Relaxed structures: BaSrIrGa

In BaSrIrGa, every Ir atom was replaced by Cu, Pd or Au. Each began in the structure of BaSrIrGa, and the atoms and the lattice relaxed within its symmetry.

BaSrIrGa (R3m), relaxed in vdW-DF3-opt1 (Quantum ESPRESSO):
{"group": "R3m", "cell": {"a": 4.348, "c": 24.29}, "sites": [["Ba", "3a", 0, 0, 0.9987], ["Ga", "3a", 0, 0, 0.755], ["Ir", "3a", 0, 0, 0.4202], ["Sr", "3a", 0, 0, 0.1692]]}

BaSrIrGa (R3m), relaxed in LDA (GPAW):
{"group": "R3m", "cell": {"a": 4.31, "c": 24.131}, "sites": [["Ba", "3a", 0, 0, 0.9995], ["Ga", "3a", 0, 0, 0.7549], ["Ir", "3a", 0, 0, 0.4202], ["Sr", "3a", 0, 0, 0.1684]]}

BaSrIrGa (R3m), relaxed in r2SCAN+rVV10 (our DFT code):
{"group": "R3m", "cell": {"a": 4.336, "c": 25.262}, "sites": [["Ba", "3a", 0, 0, 0.9997], ["Ga", "3a", 0, 0, 0.2452], ["Ir", "3a", 0, 0, 0.5802], ["Sr", "3a", 0, 0, 0.8318]]}

BaSrIrGa (R3m), relaxed in HSEsol (our DFT code):
{"group": "R3m", "cell": {"a": 4.331, "c": 25.139}, "sites": [["Ba", "3a", 0, 0, 0.9981], ["Ga", "3a", 0, 0, 0.2453], ["Ir", "3a", 0, 0, 0.5804], ["Sr", "3a", 0, 0, 0.8331]]}

BaSrIrGa (R3m), relaxed in HSE06 (our DFT code):
{"group": "R3m", "cell": {"a": 4.368, "c": 25.525}, "sites": [["Ba", "3a", 0, 0, 0.9982], ["Ga", "3a", 0, 0, 0.2454], ["Ir", "3a", 0, 0, 0.5804], ["Sr", "3a", 0, 0, 0.833]]}

BaSrCuGa (R3m), relaxed in PBEsol (our DFT code) (doubtful: two programs disagree under PBEsol):
{"group": "R3m", "cell": {"a": 4.378, "c": 24.533}, "sites": [["Ba", "3a", 0, 0, 0.0001], ["Cu", "3a", 0, 0, 0.5788], ["Ga", "3a", 0, 0, 0.2459], ["Sr", "3a", 0, 0, 0.8321]]}

BaSrCuGa (R3m), relaxed in vdW-DF3-opt1 (Quantum ESPRESSO):
{"group": "R3m", "cell": {"a": 4.364, "c": 24.159}, "sites": [["Ba", "3a", 0, 0, 0.0027], ["Cu", "3a", 0, 0, 0.5783], ["Ga", "3a", 0, 0, 0.2456], ["Sr", "3a", 0, 0, 0.8303]]}

BaSrCuGa (R3m), relaxed in LDA (GPAW):
{"group": "R3m", "cell": {"a": 4.325, "c": 24.011}, "sites": [["Ba", "3a", 0, 0, 0.9983], ["Cu", "3a", 0, 0, 0.4216], ["Ga", "3a", 0, 0, 0.7543], ["Sr", "3a", 0, 0, 0.1689]]}

BaSrCuGa (R3m), relaxed in r2SCAN+rVV10 (our DFT code):
{"group": "R3m", "cell": {"a": 4.389, "c": 25.237}, "sites": [["Ba", "3a", 0, 0, 0.9999], ["Cu", "3a", 0, 0, 0.5788], ["Ga", "3a", 0, 0, 0.2458], ["Sr", "3a", 0, 0, 0.8324]]}

BaSrCuGa (R3m), relaxed in HSEsol (our DFT code):
{"group": "R3m", "cell": {"a": 4.471, "c": 24.731}, "sites": [["Ba", "3a", 0, 0, 0.0026], ["Cu", "3a", 0, 0, 0.4212], ["Ga", "3a", 0, 0, 0.754], ["Sr", "3a", 0, 0, 0.1653]]}

BaSrCuGa (R3m), relaxed in HSE06 (our DFT code):
{"group": "R3m", "cell": {"a": 4.539, "c": 25.077}, "sites": [["Ba", "3a", 0, 0, 0.9972], ["Cu", "3a", 0, 0, 0.5788], ["Ga", "3a", 0, 0, 0.246], ["Sr", "3a", 0, 0, 0.8349]]}

BaSrPdGa (R3m), relaxed in vdW-DF3-opt1 (Quantum ESPRESSO):
{"group": "R3m", "cell": {"a": 4.442, "c": 24.128}, "sites": [["Ba", "3a", 0, 0, 0.002], ["Ga", "3a", 0, 0, 0.2458], ["Pd", "3a", 0, 0, 0.5784], ["Sr", "3a", 0, 0, 0.8308]]}

BaSrPdGa (R3m), relaxed in LDA (GPAW):
{"group": "R3m", "cell": {"a": 4.381, "c": 24.04}, "sites": [["Ba", "3a", 0, 0, 0.9986], ["Ga", "3a", 0, 0, 0.7541], ["Pd", "3a", 0, 0, 0.4217], ["Sr", "3a", 0, 0, 0.1687]]}

BaSrPdGa (R3m), relaxed in r2SCAN+rVV10 (our DFT code):
{"group": "R3m", "cell": {"a": 4.44, "c": 25.182}, "sites": [["Ba", "3a", 0, 0, 0.9998], ["Ga", "3a", 0, 0, 0.7543], ["Pd", "3a", 0, 0, 0.4209], ["Sr", "3a", 0, 0, 0.1681]]}

BaSrPdGa (R3m), relaxed in HSEsol (our DFT code):
{"group": "R3m", "cell": {"a": 4.474, "c": 24.695}, "sites": [["Ba", "3a", 0, 0, 0.9986], ["Ga", "3a", 0, 0, 0.2458], ["Pd", "3a", 0, 0, 0.579], ["Sr", "3a", 0, 0, 0.8335]]}

BaSrPdGa (R3m), relaxed in HSE06 (our DFT code):
{"group": "R3m", "cell": {"a": 4.53, "c": 25.062}, "sites": [["Ba", "3a", 0, 0, 0.0014], ["Ga", "3a", 0, 0, 0.7542], ["Pd", "3a", 0, 0, 0.421], ["Sr", "3a", 0, 0, 0.1664]]}

BaSrAuGa (R3m), relaxed in PBEsol (our DFT code):
{"group": "R3m", "cell": {"a": 4.587, "c": 23.867}, "sites": [["Au", "3a", 0, 0, 0.5782], ["Ba", "3a", 0, 0, 0.9991], ["Ga", "3a", 0, 0, 0.246], ["Sr", "3a", 0, 0, 0.8336]]}

BaSrAuGa (R3m), relaxed in vdW-DF3-opt1 (Quantum ESPRESSO):
{"group": "R3m", "cell": {"a": 4.607, "c": 23.327}, "sites": [["Au", "3a", 0, 0, 0.5776], ["Ba", "3a", 0, 0, 0.0015], ["Ga", "3a", 0, 0, 0.2458], ["Sr", "3a", 0, 0, 0.832]]}

BaSrAuGa (R3m), relaxed in LDA (GPAW):
{"group": "R3m", "cell": {"a": 4.545, "c": 23.301}, "sites": [["Au", "3a", 0, 0, 0.5777], ["Ba", "3a", 0, 0, 0.0009], ["Ga", "3a", 0, 0, 0.2458], ["Sr", "3a", 0, 0, 0.8325]]}

BaSrAuGa (R3m), relaxed in r2SCAN+rVV10 (our DFT code):
{"group": "R3m", "cell": {"a": 4.602, "c": 24.533}, "sites": [["Au", "3a", 0, 0, 0.5782], ["Ba", "3a", 0, 0, 0.9987], ["Ga", "3a", 0, 0, 0.2458], ["Sr", "3a", 0, 0, 0.8342]]}

BaSrAuGa (R3m), relaxed in HSEsol (our DFT code):
{"group": "R3m", "cell": {"a": 4.605, "c": 24.383}, "sites": [["Au", "3a", 0, 0, 0.4217], ["Ba", "3a", 0, 0, 0.0022], ["Ga", "3a", 0, 0, 0.754], ["Sr", "3a", 0, 0, 0.1652]]}

BaSrAuGa (R3m), relaxed in HSE06 (our DFT code):
{"group": "R3m", "cell": {"a": 4.657, "c": 24.811}, "sites": [["Au", "3a", 0, 0, 0.5783], ["Ba", "3a", 0, 0, 0.9978], ["Ga", "3a", 0, 0, 0.246], ["Sr", "3a", 0, 0, 0.8348]]}

BaSrAuGa (R3m), held on the lattice of BaSrIrGa, relaxed in r2SCAN (our DFT code) (doubtful: two programs disagree under PBEsol):
{"group": "R3m", "cell": {"a": 4.359, "c": 25.581}, "sites": [["Au", "3a", 0, 0, 0.4223], ["Ba", "3a", 0, 0, 0.9972], ["Ga", "3a", 0, 0, 0.7535], ["Sr", "3a", 0, 0, 0.1701]]}

BaSrAuGa (R3m), held on the lattice of BaSrIrGa, relaxed in PBEsol (our DFT code) (doubtful: two programs disagree under PBEsol):
{"group": "R3m", "cell": {"a": 4.345, "c": 24.623}, "sites": [["Au", "3a", 0, 0, 0.4224], ["Ba", "3a", 0, 0, 0.996], ["Ga", "3a", 0, 0, 0.7533], ["Sr", "3a", 0, 0, 0.1714]]}

BaSrAuGa (R3m), held on the lattice of BaSrIrGa, relaxed in vdW-DF3-opt1 (Quantum ESPRESSO):
{"group": "R3m", "cell": {"a": 4.348, "c": 24.292}, "sites": [["Au", "3a", 0, 0, 0.5767], ["Ba", "3a", 0, 0, 0.006], ["Ga", "3a", 0, 0, 0.2469], ["Sr", "3a", 0, 0, 0.8274]]}

BaSrAuGa (R3m), held on the lattice of BaSrIrGa, relaxed in LDA (GPAW):
{"group": "R3m", "cell": {"a": 4.31, "c": 24.131}, "sites": [["Au", "3a", 0, 0, 0.4233], ["Ba", "3a", 0, 0, 0.9946], ["Ga", "3a", 0, 0, 0.7531], ["Sr", "3a", 0, 0, 0.1721]]}

BaSrAuGa (R3m), held on the lattice of BaSrIrGa, relaxed in r2SCAN+rVV10 (our DFT code):
{"group": "R3m", "cell": {"a": 4.336, "c": 25.26}, "sites": [["Au", "3a", 0, 0, 0.4223], ["Ba", "3a", 0, 0, 0.9962], ["Ga", "3a", 0, 0, 0.7535], ["Sr", "3a", 0, 0, 0.1711]]}

BaSrAuGa (R3m), held on the lattice of BaSrIrGa, relaxed in HSEsol (our DFT code):
{"group": "R3m", "cell": {"a": 4.33, "c": 25.135}, "sites": [["Au", "3a", 0, 0, 0.4222], ["Ba", "3a", 0, 0, 0.9968], ["Ga", "3a", 0, 0, 0.7533], ["Sr", "3a", 0, 0, 0.1708]]}

BaSrAuGa (R3m), held on the lattice of BaSrIrGa, relaxed in HSE06 (our DFT code):
{"group": "R3m", "cell": {"a": 4.368, "c": 25.526}, "sites": [["Au", "3a", 0, 0, 0.5777], ["Ba", "3a", 0, 0, 0.0034], ["Ga", "3a", 0, 0, 0.2468], ["Sr", "3a", 0, 0, 0.829]]}
